Relaxed structures: ThFe3

In ThFe3, a fraction x of the Th atoms was replaced by Gd. Every composition used one cell of 12 atoms with 3 of these sites, and the atoms and the lattice relaxed.

ThFe3 (R-3m), spin-polarized, relaxed in PBEsol:
{"group": "R-3m", "cell": {"a": 5.041, "c": 24.622}, "sites": [["Fe", "3b", 0, 0, 0.5], ["Fe", "6c", 0, 0, 0.3324], ["Fe", "18h", 0.0013, 0.5007, 0.0814], ["Th", "3a", 0, 0, 0], ["Th", "6c", 0, 0, 0.1407]]}

GdFe3 (R-3m), spin-polarized, relaxed in PBEsol:
{"group": "R-3m", "cell": {"a": 4.977, "c": 23.863}, "sites": [["Fe", "3b", 0, 0, 0.5], ["Fe", "6c", 0, 0, 0.3328], ["Fe", "18h", 0.0005, 0.5003, 0.0808], ["Gd", "3a", 0, 0, 0], ["Gd", "6c", 0, 0, 0.1423]]}
